Relaxed structures: HfSiC2

In HfSiC2, every Hf atom was replaced by Zr or Ta. Each began in the structure of HfSiC2, and the atoms and the lattice relaxed within its symmetry.

HfSiC2 (R3m), relaxed in LAK (VASP):
{"group": "R3m", "cell": {"a": 3.323, "c": 16.734}, "sites": [["C", "3a", 0, 0, 0.5083], ["C", "3a", 0, 0, 0.9897], ["Hf", "3a", 0, 0, 0.3751], ["Si", "3a", 0, 0, 0.8769]]}

HfSiC2 (R3m), relaxed in SCAN+rVV10 (VASP):
{"group": "R3m", "cell": {"a": 3.283, "c": 16.616}, "sites": [["C", "3a", 0, 0, 0.5081], ["C", "3a", 0, 0, 0.9898], ["Hf", "3a", 0, 0, 0.3757], ["Si", "3a", 0, 0, 0.8764]]}

HfSiC2 (R3m), relaxed in PBE0 (VASP):
{"group": "R3m", "cell": {"a": 3.292, "c": 16.646}, "sites": [["C", "3a", 0, 0, 0.0102], ["C", "3a", 0, 0, 0.4918], ["Hf", "3a", 0, 0, 0.6246], ["Si", "3a", 0, 0, 0.1234]]}

ZrSiC2 (R3m), relaxed in SCAN+rVV10 (VASP):
{"group": "R3m", "cell": {"a": 3.301, "c": 16.863}, "sites": [["C", "3a", 0, 0, 0.5093], ["C", "3a", 0, 0, 0.9883], ["Si", "3a", 0, 0, 0.8764], ["Zr", "3a", 0, 0, 0.3759]]}

ZrSiC2 (R3m), relaxed in PBE0 (VASP):
{"group": "R3m", "cell": {"a": 3.301, "c": 16.838}, "sites": [["C", "3a", 0, 0, 0.5091], ["C", "3a", 0, 0, 0.9887], ["Si", "3a", 0, 0, 0.8765], ["Zr", "3a", 0, 0, 0.3757]]}

TaSiC2 (R3m), relaxed in LDA (GPAW):
{"group": "R3m", "cell": {"a": 3.169, "c": 16.439}, "sites": [["C", "3a", 0, 0, 0.5077], ["C", "3a", 0, 0, 0.9913], ["Si", "3a", 0, 0, 0.8734], ["Ta", "3a", 0, 0, 0.3776]]}

TaSiC2 (R3m), relaxed in LAK (VASP):
{"group": "R3m", "cell": {"a": 3.219, "c": 16.682}, "sites": [["C", "3a", 0, 0, 0.0093], ["C", "3a", 0, 0, 0.4912], ["Si", "3a", 0, 0, 0.1266], ["Ta", "3a", 0, 0, 0.6228]]}

TaSiC2 (R3m), relaxed in SCAN+rVV10 (VASP):
{"group": "R3m", "cell": {"a": 3.191, "c": 16.515}, "sites": [["C", "3a", 0, 0, 0.0088], ["C", "3a", 0, 0, 0.4919], ["Si", "3a", 0, 0, 0.1266], ["Ta", "3a", 0, 0, 0.6227]]}
